Crystal record: La2Zn6Sn2Ge (Amm2)

La2Zn6Sn2Ge was modelled from La2Zn6Ge3 (P-62m) by replacing 66.7% of the Ge by Sn in an ordered pattern.

Structure relaxed by r2SCAN in the program VASP. Relaxed separately: PBEsol (VASP) and the machine-learned potential PET-OMat-S.

Computing times, on virtual CPUs of a shared Intel Xeon server
Method | k-points | One run
r2SCAN (VASP) | 5×5×8 | 6.1 min on 16 CPUs
PBEsol (VASP) | 5×5×8 | 4.3 min on 4 CPUs
LAK (VASP) | 5×5×8 | 8.5 min on 6 CPUs
PET-OMat-S | n/a | under 1 s on 1 CPU
One run is the wall time to compute the 11-atom cell from scratch, at fixed geometry with those k-points, plus any analysis of its bands, orbitals and charges, which differs between methods.

The density of states is a broadened average over interpolated bands, and can be 20% or more from the value at the Fermi level itself.

The crystal is orthorhombic, Amm2 (No. 38), with a = 4.273 Å, b = 13.729 Å, c = 7.883 Å. Its sites are Zn 4e (1/2, 0.1371, 0.147), 4d (0, 0.4090, 0.417), 2a (0, 0, 0.190), 2b (1/2, 0, 0.702); Sn 4e (1/2, 0.3105, 0.309); Ge 2b (1/2, 0, 0.375); La 4d (0, 0.1609, 0.494).

At 0 K, PET-OMat-S finds a vibration that is very soft or unstable. Its r2SCAN energy of mixing from La2Zn6Ge3 and La2Zn6Sn3 in the P-62m structure is +8 meV/atom.

Method | Formation energy (eV/atom) | Volume per atom (Å³) | Density of states within 0.4 eV of E_F (states/eV per atom)
r2SCAN | −0.438 | 21.02 | 0.19
PBEsol | −0.404 | 20.37 | 0.21
PET-OMat-S | −0.395 | 21.54 | n/a

It has no band gap in r2SCAN. Local-orbital vdW-DF2 in the program SIESTA disagrees on the volume per atom, giving 23.63 Å³.